Computed properties of Ag2In2SO3 (Pm)

This crystal was modelled from AgInO2 (R-3m) by replacing 25% of the O by S in an ordered pattern.

We optimised the atoms and lattice with plane-wave PBEsol, keeping the symmetry. For comparison we relaxed it with the machine-learned potential SevenNet-l3i5.

Computing times, on virtual CPUs of a shared Intel Xeon server
Method | k-points | One run
PBEsol | 8×5×4 | 3 min on 1 CPU
r2SCAN | 8×5×4 | 2.1 min on 1 CPU
SevenNet-l3i5 | n/a | under 1 s on 1 CPU
One run is the wall time to compute the 8-atom cell from scratch, at fixed geometry with those k-points, plus any analysis of its bands, orbitals and charges, which differs between methods.

The cell's proportions changed by 29% as it relaxed. The formation energy's elemental references include the S8 molecule. A review of the runs doubts the formation energy and band gap, as the cell's symmetry or starting geometry may have kept it from a lower structure.

The crystal is monoclinic (Pm). Its primitive cell in POSCAR format:
Ag2In2SO3
1.0
1.707 2.9567 0
5.0007 -2.8871 -0.7281
2.3774 -1.3726 -6.6735
S O Ag In
1 3 2 2
Direct
0.5 0.5365 0.2403
0 0.9527 0.3464
0.5 0.5769 0.6709
0 0.0878 0.6774
0 0.962 0.0223
0.5 0.3584 0.01
0 0.5164 0.519
0.5 0.0093 0.5137

Property | PBEsol | SevenNet-l3i5
Formation energy (eV/atom) | −0.824 | −0.819
Volume per atom (Å³) | 15.59 | 16.49

It has no band gap in PBEsol.

At 0 K, PBEsol finds it unstable against strain.